Relaxed structures: Nb5W2

Films of Nb5W2 with (100) faces were cut to different thicknesses. Each has the bulk's composition, and bare surfaces. The in-plane lattice was held at the bulk's, and all atoms relaxed.

The (100) surface of Nb5W2 (I4/mmm), 4.8 Å film, relaxed in r2SCAN:
21
Lattice="23.0399 0 0 0 3.241 0 0 0 16.2199" pbc="T T F"
Nb 1.616 1.62 6.64
Nb 8.292 1.62 6.635
Nb 11.52 1.62 6.637
Nb 14.748 1.62 6.635
Nb 21.424 1.62 6.64
W 5.021 1.62 6.906
W 18.019 1.62 6.906
Nb 0 0 8.11
Nb 3.214 0 8.11
W 6.742 0 8.11
Nb 9.903 0 8.11
Nb 13.137 0 8.11
W 16.298 0 8.11
Nb 19.826 0 8.11
W 5.021 1.62 9.314
W 18.019 1.62 9.314
Nb 1.616 1.62 9.58
Nb 8.292 1.62 9.585
Nb 11.52 1.62 9.583
Nb 14.748 1.62 9.585
Nb 21.424 1.62 9.58

The (100) surface of Nb5W2 (I4/mmm), 4.8 Å film, relaxed in PBEsol:
21
Lattice="22.7939 0 0 0 3.2193 0 0 0 16.2199" pbc="T T F"
Nb 1.604 1.61 6.646
Nb 8.198 1.61 6.638
Nb 11.397 1.61 6.642
Nb 14.596 1.61 6.638
Nb 21.19 1.61 6.646
W 4.959 1.61 6.894
W 17.835 1.61 6.894
Nb 0 0 8.11
Nb 3.18 0 8.11
W 6.666 0 8.11
Nb 9.797 0 8.11
Nb 12.997 0 8.11
W 16.128 0 8.11
Nb 19.614 0 8.11
W 4.959 1.61 9.326
W 17.835 1.61 9.326
Nb 1.604 1.61 9.573
Nb 8.198 1.61 9.582
Nb 11.397 1.61 9.578
Nb 14.596 1.61 9.582
Nb 21.19 1.61 9.573

The (100) surface of Nb5W2 (I4/mmm), 6.4 Å film, relaxed in r2SCAN:
28
Lattice="23.0399 0 0 0 3.241 0 0 0 17.8299" pbc="T T F"
Nb 1.72 1.62 6.454
Nb 8.007 1.62 6.547
Nb 15.033 1.62 6.547
Nb 21.32 1.62 6.454
W 5.441 1.62 6.602
W 17.599 1.62 6.602
Nb 11.52 1.62 6.851
Nb 0 0 7.91
Nb 3.38 0 7.868
Nb 19.66 0 7.868
W 6.62 0 8.238
W 16.42 0 8.238
Nb 9.823 0 8.258
Nb 13.217 0 8.258
Nb 1.697 1.62 9.572
W 4.9 1.62 9.592
W 18.14 1.62 9.592
Nb 21.343 1.62 9.572
Nb 11.52 1.62 9.92
Nb 8.14 1.62 9.962
Nb 14.9 1.62 9.962
Nb 0 0 10.979
W 6.079 0 11.228
W 16.961 0 11.228
Nb 3.513 0 11.283
Nb 19.527 0 11.283
Nb 9.8 0 11.376
Nb 13.24 0 11.376

The (100) surface of Nb5W2 (I4/mmm), 6.4 Å film, relaxed in PBEsol:
28
Lattice="22.7939 0 0 0 3.2193 0 0 0 17.8299" pbc="T T F"
Nb 1.7 1.61 6.45
Nb 21.094 1.61 6.45
W 5.382 1.61 6.608
Nb 7.949 1.61 6.571
Nb 14.845 1.61 6.571
W 17.411 1.61 6.608
Nb 11.397 1.61 6.884
Nb 0 0 7.901
Nb 3.351 0 7.854
Nb 19.443 0 7.854
W 6.559 0 8.256
Nb 9.716 0 8.287
Nb 13.078 0 8.287
W 16.235 0 8.256
Nb 1.681 1.61 9.543
Nb 21.112 1.61 9.543
W 4.838 1.61 9.574
W 17.956 1.61 9.574
Nb 11.397 1.61 9.929
Nb 8.046 1.61 9.976
Nb 14.748 1.61 9.976
Nb 0 0 10.946
W 6.014 0 11.222
W 16.779 0 11.222
Nb 3.448 0 11.259
Nb 19.346 0 11.259
Nb 9.697 0 11.38
Nb 13.097 0 11.38

The (100) surface of Nb5W2 (I4/mmm), 8.0 Å film, relaxed in r2SCAN:
35
Lattice="23.0399 0 0 0 3.241 0 0 0 19.4398" pbc="T T F"
Nb 7.934 1.62 6.493
Nb 15.106 1.62 6.493
Nb 1.625 1.62 6.633
Nb 11.52 1.62 6.607
Nb 21.415 1.62 6.633
W 5.187 1.62 6.712
W 17.852 1.62 6.712
Nb 3.388 0 8.028
Nb 9.864 0 7.979
Nb 13.176 0 7.979
Nb 19.652 0 8.028
Nb 0 0 8.059
W 6.59 0 8.168
W 16.449 0 8.168
Nb 1.724 1.62 9.72
W 4.978 1.62 9.72
Nb 8.272 1.62 9.72
Nb 11.52 1.62 9.72
Nb 14.768 1.62 9.72
W 18.062 1.62 9.72
Nb 21.316 1.62 9.72
W 6.59 0 11.271
W 16.449 0 11.271
Nb 0 0 11.381
Nb 3.388 0 11.412
Nb 19.652 0 11.412
Nb 9.864 0 11.461
Nb 13.176 0 11.461
W 5.187 1.62 12.728
W 17.852 1.62 12.728
Nb 1.625 1.62 12.807
Nb 11.52 1.62 12.832
Nb 21.415 1.62 12.807
Nb 7.934 1.62 12.946
Nb 15.106 1.62 12.946

The (100) surface of Nb5W2 (I4/mmm), 8.0 Å film, relaxed in PBEsol:
35
Lattice="22.7939 0 0 0 3.2193 0 0 0 19.4398" pbc="T T F"
Nb 7.887 1.61 6.516
Nb 14.907 1.61 6.516
Nb 11.397 1.61 6.634
Nb 1.623 1.61 6.652
W 5.117 1.61 6.733
W 17.677 1.61 6.733
Nb 21.171 1.61 6.652
Nb 3.341 0 8.041
Nb 9.755 0 7.995
Nb 13.038 0 7.995
Nb 19.453 0 8.041
Nb 0 0 8.065
W 6.527 0 8.176
W 16.267 0 8.176
Nb 1.7 1.61 9.72
W 4.917 1.61 9.72
Nb 8.182 1.61 9.72
Nb 11.397 1.61 9.72
Nb 14.612 1.61 9.72
W 17.877 1.61 9.72
Nb 21.094 1.61 9.72
W 6.527 0 11.264
W 16.267 0 11.264
Nb 0 0 11.375
Nb 3.341 0 11.399
Nb 9.755 0 11.445
Nb 13.038 0 11.445
Nb 19.453 0 11.399
W 5.117 1.61 12.707
W 17.677 1.61 12.707
Nb 1.623 1.61 12.788
Nb 11.397 1.61 12.806
Nb 21.171 1.61 12.788
Nb 7.887 1.61 12.924
Nb 14.907 1.61 12.924
